Relaxed structures: Sr2IrPtN2

In Sr2IrPtN2, a fraction x of the N atoms was replaced by C. Every composition used one cell of 12 atoms with 4 of these sites, and the atoms and the lattice relaxed.

Sr2IrPtN2 (Pmmm), relaxed in MS-B86bl (VASP):
{"group": "Pmmm", "cell": {"a": 3.771, "b": 3.815, "c": 7.941}, "sites": [["Ir", "1h", 0.5, 0.5, 0.5], ["N", "1b", 0.5, 0, 0], ["N", "1g", 0, 0.5, 0.5], ["Pt", "1f", 0.5, 0.5, 0], ["Sr", "2q", 0, 0, 0.2538]]}

Sr2IrPtN2 (Pmmm), relaxed in r2SCAN+SOC (our DFT code):
{"group": "Pmmm", "cell": {"a": 3.755, "b": 3.816, "c": 7.817}, "sites": [["Ir", "1h", 0.5, 0.5, 0.5], ["N", "1b", 0.5, 0, 0], ["N", "1g", 0, 0.5, 0.5], ["Pt", "1f", 0.5, 0.5, 0], ["Sr", "2q", 0, 0, 0.2526]]}

Sr2IrPtN2 (Pmmm), relaxed in HISS (our DFT code):
{"group": "Pmmm", "cell": {"a": 3.723, "b": 3.797, "c": 7.836}, "sites": [["Ir", "1h", 0.5, 0.5, 0.5], ["N", "1b", 0.5, 0, 0], ["N", "1g", 0, 0.5, 0.5], ["Pt", "1f", 0.5, 0.5, 0], ["Sr", "2q", 0, 0, 0.2522]]}

Sr2IrPtN2 (Pmmm), relaxed in HSE06 (our DFT code):
{"group": "Pmmm", "cell": {"a": 3.737, "b": 3.807, "c": 7.842}, "sites": [["Ir", "1h", 0.5, 0.5, 0.5], ["N", "1b", 0.5, 0, 0], ["N", "1g", 0, 0.5, 0.5], ["Pt", "1f", 0.5, 0.5, 0], ["Sr", "2q", 0, 0, 0.2529]]}

Sr2IrPtN2 (Pmmm), relaxed in LDA (SIESTA):
{"group": "Pmmm", "cell": {"a": 3.731, "b": 3.79, "c": 7.581}, "sites": [["Ir", "1h", 0.5, 0.5, 0.5], ["N", "1b", 0.5, 0, 0], ["N", "1g", 0, 0.5, 0.5], ["Pt", "1f", 0.5, 0.5, 0], ["Sr", "2q", 0, 0, 0.2534]]}

Sr4Ir2Pt2CN3 (Fmmm), relaxed in PBEsol (our DFT code):
{"group": "Fmmm", "cell": {"a": 7.485, "b": 7.617, "c": 15.554}, "sites": [["C", "4b", 0, 0, 0.5], ["Ir", "8c", 0, 0.25, 0.25], ["N", "4a", 0, 0, 0], ["N", "8f", 0.25, 0.25, 0.25], ["Pt", "8h", 0, 0.2452, 0.5], ["Sr", "16n", 0.2455, 0, 0.1278]]}

Sr4Ir2Pt2CN3 (Fmmm), relaxed in r2SCAN+SOC (our DFT code):
{"group": "Fmmm", "cell": {"a": 7.519, "b": 7.644, "c": 15.811}, "sites": [["C", "4b", 0, 0, 0.5], ["Ir", "8c", 0, 0.25, 0.25], ["N", "4a", 0, 0, 0], ["N", "8f", 0.25, 0.25, 0.25], ["Pt", "8h", 0, 0.2443, 0.5], ["Sr", "16n", 0.2452, 0, 0.1278]]}

Sr2IrPtCN (F222), relaxed in PBEsol (our DFT code):
{"group": "F222", "cell": {"a": 7.592, "b": 7.595, "c": 15.609}, "sites": [["C", "4b", 0, 0, 0.5], ["C", "4c", 0.25, 0.25, 0.25], ["Ir", "8f", 0, 0.2466, 0.5], ["N", "4a", 0, 0, 0], ["N", "4d", 0.25, 0.25, 0.75], ["Pt", "8j", 0.0051, 0.25, 0.25], ["Sr", "16k", 0.2481, 0.0046, 0.8782]]}

Sr2IrPtCN (F222), relaxed in MS-B86bl (VASP):
{"group": "F222", "cell": {"a": 7.63, "b": 7.652, "c": 16.133}, "sites": [["C", "4b", 0, 0, 0.5], ["C", "4c", 0.25, 0.25, 0.25], ["Ir", "8f", 0, 0.2467, 0.5], ["N", "4a", 0, 0, 0], ["N", "4d", 0.25, 0.25, 0.75], ["Pt", "8j", 0.0051, 0.25, 0.25], ["Sr", "16k", 0.2483, 0.0042, 0.8785]]}

Sr2IrPtCN (F222), relaxed in r2SCAN+SOC (our DFT code):
{"group": "F222", "cell": {"a": 7.621, "b": 7.629, "c": 15.869}, "sites": [["C", "4b", 0, 0, 0.5], ["C", "4c", 0.25, 0.25, 0.25], ["Ir", "8j", 0.004, 0.25, 0.25], ["N", "4a", 0, 0, 0], ["N", "4d", 0.25, 0.25, 0.75], ["Pt", "8f", 0, 0.244, 0.5], ["Sr", "16k", 0.2451, 0.0021, 0.8716]]}

Sr2IrPtCN (F222), relaxed in HISS (our DFT code):
{"group": "F222", "cell": {"a": 7.578, "b": 7.583, "c": 15.923}, "sites": [["C", "4b", 0, 0, 0.5], ["C", "4c", 0.25, 0.25, 0.25], ["Ir", "8f", 0, 0.2451, 0.5], ["N", "4a", 0, 0, 0], ["N", "4d", 0.25, 0.25, 0.75], ["Pt", "8j", 0.007, 0.25, 0.25], ["Sr", "16k", 0.2486, 0.0053, 0.8797]]}

Sr2IrPtCN (F222), relaxed in HSE06 (our DFT code):
{"group": "F222", "cell": {"a": 7.605, "b": 7.606, "c": 15.924}, "sites": [["C", "4b", 0, 0, 0.5], ["C", "4c", 0.25, 0.25, 0.25], ["Ir", "8f", 0, 0.2455, 0.5], ["N", "4a", 0, 0, 0], ["N", "4d", 0.25, 0.25, 0.75], ["Pt", "8j", 0.0065, 0.25, 0.25], ["Sr", "16k", 0.2484, 0.005, 0.8794]]}

Sr2IrPtCN (F222), relaxed in LDA (SIESTA):
{"group": "F222", "cell": {"a": 7.576, "b": 7.582, "c": 15.337}, "sites": [["C", "4b", 0, 0, 0.5], ["C", "4c", 0.25, 0.25, 0.25], ["Ir", "8j", 0.0036, 0.25, 0.25], ["N", "4a", 0, 0, 0], ["N", "4d", 0.25, 0.25, 0.75], ["Pt", "8f", 0, 0.2452, 0.5], ["Sr", "16k", 0.2452, 0.0022, 0.872]]}

Sr4Ir2Pt2C3N (Fmmm), relaxed in PBEsol (our DFT code):
{"group": "Fmmm", "cell": {"a": 7.587, "b": 7.642, "c": 15.772}, "sites": [["C", "4b", 0, 0, 0.5], ["C", "8f", 0.25, 0.25, 0.25], ["Ir", "8g", 0.2473, 0, 0.5], ["N", "4a", 0, 0, 0], ["Pt", "8d", 0.25, 0, 0.25], ["Sr", "16m", 0, 0.2481, 0.1221]]}

Sr4Ir2Pt2C3N (Fmmm), relaxed in r2SCAN+SOC (our DFT code):
{"group": "Fmmm", "cell": {"a": 7.621, "b": 7.662, "c": 16.05}, "sites": [["C", "4b", 0, 0, 0.5], ["C", "8f", 0.25, 0.25, 0.25], ["Ir", "8g", 0.2465, 0, 0.5], ["N", "4a", 0, 0, 0], ["Pt", "8d", 0.25, 0, 0.25], ["Sr", "16m", 0, 0.2479, 0.1218]]}

Sr2IrPtC2 (Pmmm), relaxed in r2SCAN (our DFT code):
{"group": "Pmmm", "cell": {"a": 3.828, "b": 3.844, "c": 8.118}, "sites": [["C", "1d", 0.5, 0, 0.5], ["C", "1e", 0, 0.5, 0], ["Ir", "1h", 0.5, 0.5, 0.5], ["Pt", "1f", 0.5, 0.5, 0], ["Sr", "2q", 0, 0, 0.2543]]}

Sr2IrPtC2 (Pmmm), relaxed in PBEsol (our DFT code):
{"group": "Pmmm", "cell": {"a": 3.811, "b": 3.832, "c": 7.964}, "sites": [["C", "1d", 0.5, 0, 0.5], ["C", "1e", 0, 0.5, 0], ["Ir", "1h", 0.5, 0.5, 0.5], ["Pt", "1f", 0.5, 0.5, 0], ["Sr", "2q", 0, 0, 0.2535]]}

Sr2IrPtC2 (Pmmm), relaxed in r2SCAN+SOC (our DFT code):
{"group": "Pmmm", "cell": {"a": 3.822, "b": 3.843, "c": 8.117}, "sites": [["C", "1d", 0.5, 0, 0.5], ["C", "1e", 0, 0.5, 0], ["Ir", "1h", 0.5, 0.5, 0.5], ["Pt", "1f", 0.5, 0.5, 0], ["Sr", "2q", 0, 0, 0.2537]]}

Sr2IrPtC2 (Pmmm), relaxed in HISS (our DFT code):
{"group": "Pmmm", "cell": {"a": 3.81, "b": 3.818, "c": 8.155}, "sites": [["C", "1d", 0.5, 0, 0.5], ["C", "1e", 0, 0.5, 0], ["Ir", "1h", 0.5, 0.5, 0.5], ["Pt", "1f", 0.5, 0.5, 0], ["Sr", "2q", 0, 0, 0.2568]]}

Sr2IrPtC2 (Pmmm), relaxed in HSE06 (our DFT code):
{"group": "Pmmm", "cell": {"a": 3.82, "b": 3.832, "c": 8.142}, "sites": [["C", "1d", 0.5, 0, 0.5], ["C", "1e", 0, 0.5, 0], ["Ir", "1h", 0.5, 0.5, 0.5], ["Pt", "1f", 0.5, 0.5, 0], ["Sr", "2q", 0, 0, 0.2561]]}

Sr2IrPtC2 (Pmmm), relaxed in LDA (SIESTA):
{"group": "Pmmm", "cell": {"a": 3.804, "b": 3.819, "c": 7.832}, "sites": [["C", "1d", 0.5, 0, 0.5], ["C", "1e", 0, 0.5, 0], ["Ir", "1h", 0.5, 0.5, 0.5], ["Pt", "1f", 0.5, 0.5, 0], ["Sr", "2q", 0, 0, 0.2533]]}
